Computed properties of YTaS4 (P2/m)

This crystal was derived from ScTaS4 (P2/m) by replacing Sc by Y.

Method
r2SCAN+D3(BJ): meta-GGA DFT (our DFT code), gave the structure
HSE06+D3(BJ): hybrid DFT (our DFT code), relaxed for itself
rVV10: plane-wave DFT (our DFT code), relaxed for itself

Computing times, on virtual CPUs of a shared AMD EPYC server
Method | k-points | One run
r2SCAN+D3(BJ) (our DFT code) | 6×10×6 | 57 s on 1 CPU
rVV10 (our DFT code) | 6×10×6 | 44 s on 1 CPU
r2SCAN+D3(BJ)+SOC (our DFT code) | 6×10×6 | 87 s on 2 CPUs
HSE06+D3(BJ) (our DFT code) | 6×10×6 | 64 s on 4 CPUs
One run is the wall time to compute the 6-atom cell from scratch, at fixed geometry with those k-points, plus any analysis of its bands, orbitals and charges, which differs between methods.

The formation energy's elemental references include the S8 molecule. HSE06+D3(BJ) (our DFT code): In tests on layered crystals, this functional made a layer's own lattice about 1% too small, and put the layers about 3% too close.

Properties
Band gap (eV): r2SCAN+D3(BJ) gives 0.48, HSE06+D3(BJ) gives 0.66, rVV10 gives 0.17
Formation energy (eV/atom): r2SCAN+D3(BJ) gives −1.641, HSE06+D3(BJ) gives −1.619, rVV10 gives −1.492
Volume per atom (Å³): r2SCAN+D3(BJ) gives 22.93, HSE06+D3(BJ) gives 21.61, rVV10 gives 23.30
Bulk modulus (GPa): r2SCAN+D3(BJ) gives 36, HSE06+D3(BJ) gives 44, rVV10 gives 38
Harmonic-mean electron mass (m_e): r2SCAN+D3(BJ) gives 0.426

In r2SCAN+D3(BJ) the gap is indirect; the valence edge is mainly S p; the conduction edge is mainly Ta d. BEEF-vdW in the program VASP disagrees on the volume per atom, giving 25.06 Å³.

Stability
At 0 K, rVV10 finds it unstable, with imaginary vibration at the zone centre (down to 131i cm⁻¹).

Structure
The crystal is monoclinic (P2/m). Its primitive cell in extended XYZ format, in Å:
6
Lattice="0 -6.5396 0.0575 -3.6473 0 0 0 0.0502 -5.7676" pbc="T T T"
S 0 -2.342 -1.389
S 0 -4.148 -4.321
S -1.824 -1.26 -4.315
S -1.824 -5.229 -1.395
Y 0 0 0
Ta -1.824 -3.27 0.029